Relaxed structures: Co3NiSi8

In Co3NiSi8, every Co atom was replaced by Ru or Pd. Each began in the structure of Co3NiSi8, and the atoms and the lattice relaxed within its symmetry.

Ru3NiSi8 (Cmmm), unstable to distortion according to a learned potential, relaxed in LDA (VASP):
{"group": "Cmmm", "cell": {"a": 7.876, "b": 11.243, "c": 3.843}, "sites": [["Ni", "2a", 0, 0, 0], ["Ru", "2b", 0, 0.5, 0], ["Ru", "4f", 0.25, 0.25, 0.5], ["Si", "4j", 0, 0.1197, 0.5], ["Si", "4j", 0, 0.3718, 0.5], ["Si", "8p", 0.2407, 0.1177, 0]]}

Pd3NiSi8 (Cmmm), held on the lattice of Co3NiSi8, relaxed in LDA (VASP):
{"group": "Cmmm", "cell": {"a": 7.501, "b": 10.591, "c": 3.738}, "sites": [["Ni", "2a", 0, 0, 0], ["Pd", "2b", 0, 0.5, 0], ["Pd", "4f", 0.25, 0.25, 0.5], ["Si", "4j", 0, 0.1163, 0.5], ["Si", "4j", 0, 0.3746, 0.5], ["Si", "8p", 0.2389, 0.1201, 0]]}
